GaBN2 (Aem2)

GaBN2 was derived from AlBN2 (Aem2; itself made from BN by substitution) by replacing Al by Ga.

Structure relaxed by r2SCAN+rVV10 in the program VASP. Relaxed separately: rev-vdW-DF2 (VASP).

Computing times, on virtual CPUs of a shared Intel Xeon server
Method | k-points | One run
r2SCAN+rVV10 (VASP) | 6×10×10 | 3.3 min on 2 CPUs
rev-vdW-DF2 (VASP) | 6×10×10 | 3.4 min on 1 CPU
r2SCAN+rVV10 (VASP, second run) | 6×10×10 | 4.1 min on 2 CPUs
One run is the wall time to compute the 8-atom cell from scratch, at fixed geometry with those k-points, plus any analysis of its bands, orbitals and charges, which differs between methods.

A machine-learned potential finds that this structure, once disturbed, distorts and gains at least 113 meV per atom.

Method | Band gap (eV) | Formation energy (eV/atom) | Volume per atom (Å³) | Harmonic-mean electron mass (m_e)
r2SCAN+rVV10 | 3.02 | −0.773 | 10.65 | 0.514
rev-vdW-DF2 | 2.57 | −0.685 | 10.90 | 0.535

In r2SCAN+rVV10 the gap is indirect; the valence edge is mainly N p.

The crystal is orthorhombic, Aem2 (No. 39), with a = 5.811 Å, b = 6.116 Å, c = 4.792 Å. Its sites are B 4c (0.110, 1/4, 0.245); N 4c (0.085, 1/4, 0.550), 4c (0.341, 1/4, 0.127); Ga 4c (0.644, 1/4, 0.245). Ga has 3 N at 1.83 to 1.85 Å; B has 3 N at 1.45 to 1.47 Å.